Tetragonal ZrCo2H4 from first principles

This crystal was built from HfV2H4 (I41/a) by replacing Hf by Zr, then replacing V by Co.

Method
PBE: plane-wave DFT (VASP), gave the structure
MACE-MPA-0: machine-learned potential, relaxed for itself

Computing times, on virtual CPUs of a shared server
Method | k-points | One run
PBE (VASP) | 9×9×9 | 3.8 min on 6 CPUs
MACE-MPA-0 | n/a | under 1 s on 1 CPU
One run is the wall time to compute the 14-atom cell from scratch, at fixed geometry with those k-points, plus any analysis of its bands, orbitals and charges, which differs between methods.

The density of states is a broadened average over interpolated bands, and can be 20% or more from the value at the Fermi level itself. Bulk ZrCo2H4 was computed with parallel spins. At its relaxed geometry under PBE, one antiparallel start ends about 60 meV per magnetic atom higher, and no other order was tried.

Structure
Tetragonal, I41/a (No. 88, origin choice 1), with a = 5.227 Å, c = 7.778 Å
H 16f (0.294, 0.166, 0.053)
Co 8c (0, 1/4, 0.125)
Zr 4b (0, 0, 1/2)

Stability
At 0 K, MACE-MPA-0 finds no imaginary vibration at the zone centre.

Properties
Property | PBE | MACE-MPA-0
Formation energy (eV/atom) | −0.206 | −0.268
Spin moment per atom (μB) | 0.34 | n/a
Volume per atom (Å³) | 7.59 | 7.58
Bulk modulus (GPa) | n/a | 167
Density of states within 0.4 eV of E_F (states/eV per atom) | 0.55 | n/a

It has no band gap in PBE, and the states at the Fermi level are mainly Co d.